Au5YS4 (P-1)

This crystal was built from Au5BiS4 (P-1) by replacing Bi by Y.

How was it computed?
Structure relaxed by PBEsol in the program VASP. Also run on that structure: the hybrid HSE06 (VASP), r2SCAN (VASP) and OFR2 (VASP).

Computing times, on virtual CPUs of a shared Intel Xeon server
Method | k-points | One run
PBEsol (VASP) | 8×5×5 | 3.1 min on 6 CPUs
r2SCAN (VASP) | 8×5×5 | 6.3 min on 4 CPUs
OFR2 (VASP) | 8×5×5 | 3.8 min on 4 CPUs
HSE06 (VASP) | 5×3×3 | 24 min on 16 CPUs
One run is the wall time to compute the 10-atom cell from scratch, at fixed geometry with those k-points, plus any analysis of its bands, orbitals and charges, which differs between methods.

The cell's proportions changed by 25% as it relaxed. The formation energy's elemental references include the S8 molecule. OFR2 is an orbital-free form of r2SCAN, made for metals, which takes the density's Laplacian in place of the kinetic energy density. OFR2 typically makes a semiconductor's gap 1.0 eV too narrow.

Where are the atoms?
{"space_group": "P-1 (No. 2)", "abc_angstrom": [4.276, 6.867, 7.471], "angles": [103.91, 90.76, 91.75], "sites": [["S", "2i", 0.177, 0.774, 0.2405], ["S", "2i", 0.508, 0.2257, 0.1755], ["Au", "1b", 0, 0, 0.5], ["Au", "2i", 0.1831, 0.4891, 0.8106], ["Au", "2i", 0.529, 0.2862, 0.4968], ["Y", "1a", 0, 0, 0]]}

Y has 6 S at 2.75 to 2.80 Å.

What does the calculation predict?
Property | Method and value
Band gap (eV) | PBEsol gives 0.43, HSE06 gives 1.20, r2SCAN gives 0.71, OFR2 gives 0.57
Formation energy (eV/atom) | PBEsol gives −0.456
Volume per atom (Å³) | PBEsol gives 21.28
Harmonic-mean electron mass (m_e) | r2SCAN gives 0.448
Harmonic-mean hole mass (m_e) | PBEsol gives 0.71, r2SCAN gives 0.81

In PBEsol the gap is indirect; the valence edge is mainly Au d and S p. The machine-learned potential PET-OMat-S has no result, as it relaxes the crystal to another structure.